ZrNbFe2P2 (Pmn21)

This crystal was built from ZrFeP (Pnma) by replacing 50% of the Zr by Nb in an ordered pattern.

How was it computed?
The geometry is from r2SCAN (our DFT code, 500 eV cutoff) under symmetry constraints. Values from the hybrid HSE06 (our DFT code) and PBEsol (our DFT code) follow a separate relaxation.

Computing times, on virtual CPUs of a shared AMD EPYC server
Method | k-points | One run
r2SCAN (our DFT code) | 6×9×5 | 1.8 min on 1 CPU
r2SCAN (VASP) | 6×9×5 | not given
PBEsol (our DFT code) | 6×9×5 | 78 s on 1 CPU
r2SCAN (our DFT code, second run) | 6×9×5 | 79 s on 1 CPU
mBEEF (VASP) | 6×9×5 | not given
HISS (our DFT code) | 6×9×5 | 88 s on 8 CPUs
HSE06 (our DFT code) | 6×9×5 | 89 s on 8 CPUs
PBEsol+DMFT (w2dynamics) | 10×6×6 | not given
One run is the wall time to compute the 12-atom cell from scratch, at fixed geometry with those k-points, plus any analysis of its bands, orbitals and charges, which differs between methods. DMFT's k-points and times are for primitive cells, which can have fewer atoms, and one run covers its bands and all the iterations of its loop.

The properties listed below are for a state with no moment on Fe. The formation energy's elemental references include orthorhombic P. HSE06 tends to make a metal's bands too wide and its moments too large, so a GGA is often nearer to measurement. The density of states is a broadened average over interpolated bands, and can be 20% or more from the value at the Fermi level itself.

Where are the atoms?
The crystal is orthorhombic (Pmn21). Its primitive cell in extended XYZ format, in Å:
12
Lattice="6.2181 0 0 0 3.6537 0 0 0 6.9577" pbc="T T T"
P 4.89 0.913 2.71
P 1.389 2.74 4.278
P 4.437 2.74 6.189
P 1.72 0.913 0.799
Fe 3.988 0.913 0.42
Fe 2.214 2.74 6.517
Fe 5.339 2.74 3.899
Fe 0.895 0.913 3.038
Nb 3.214 0.913 4.742
Nb 6.113 2.74 1.264
Zr 3.023 2.74 2.206
Zr 0.086 0.913 5.685

What is known of its stability?
At 0 K, PBEsol finds no imaginary vibration at the zone centre. Its r2SCAN energy of mixing from ZrFeP and NbFeP in the Pnma structure is +7 meV/atom.

What does the calculation predict?
Property | Method and value
Formation energy (eV/atom) | r2SCAN gives −0.869, HSE06 gives −0.653, PBEsol gives −1.114
Volume per atom (Å³) | r2SCAN gives 13.17, HSE06 gives 12.93, PBEsol gives 12.96
Bulk modulus (GPa) | r2SCAN gives 235, PBEsol gives 243
Density of states within 0.4 eV of E_F (states/eV per atom) | r2SCAN gives 0.58, HSE06 gives 0.38, PBEsol gives 0.65

It has no band gap in r2SCAN, and the states at the Fermi level are mainly Fe d. It has none in HISS or HSE06 either. Dynamical mean-field theory (PBEsol+DMFT in w2dynamics; U = 6.6 eV and J = 0.82 eV on Fe d; U = 3 eV and J = 0.48 eV on Nb d; a static U of 2 eV on P p) describes the paramagnet at 600 K. Such results depend on U and J, and some true Mott insulators stay metals. The paramagnet is a Fermi liquid. It has a mass enhancement of 1.3 and no large unscreened d moment.